HfZrZn6 (I4mm)

This crystal was built from HfZrAl6 (I4mm; itself made from ZrAl3 by substitution) by replacing Al by Zn.

How was it computed?
The geometry is from PBEsol (VASP, 450 eV cutoff) under symmetry constraints. Values from the machine-learned potential PET-OMat-S follow a separate relaxation.

Computing times, on virtual CPUs of a shared server
Method | k-points | One run
PBEsol (VASP) | 9×9×9 | 3.9 min on 1 CPU
PET-OMat-S | n/a | under 1 s on 1 CPU
One run is the wall time to compute the 8-atom cell from scratch, at fixed geometry with those k-points, plus any analysis of its bands, orbitals and charges, which differs between methods.

The density of states is a broadened average over interpolated bands, and can be 20% or more from the value at the Fermi level itself.

Where are the atoms?
The crystal is tetragonal (I4mm). Its primitive cell in extended XYZ format, in Å:
8
Lattice="0 -4.1161 0 -4.1161 0 0 2.0581 -2.0581 -7.453" pbc="T T T"
Zn -2.058 -4.116 -0.015
Zn 0 -2.058 -0.015
Zn 0 -2.058 -3.712
Zn -2.058 -4.116 -3.712
Zn -2.058 -2.058 -2.008
Zn 0 -4.116 -5.442
Zr -2.058 -2.058 -5.579
Hf 0 -4.116 -1.876

What is known of its stability?
At 0 K, PET-OMat-S finds no imaginary vibration in a supercell of 32 atoms.

What does the calculation predict?
Property | Method and value
Formation energy (eV/atom) | PBEsol gives −0.198, PET-OMat-S gives −0.184
Volume per atom (Å³) | PBEsol gives 15.78, PET-OMat-S gives 16.64
Bulk modulus (GPa) | PET-OMat-S gives 93
Density of states at E_F (states/eV per atom) | PBEsol gives 0.34

It has no band gap in PBEsol, and the states at the Fermi level are mainly Zr d, Hf d and Zn p.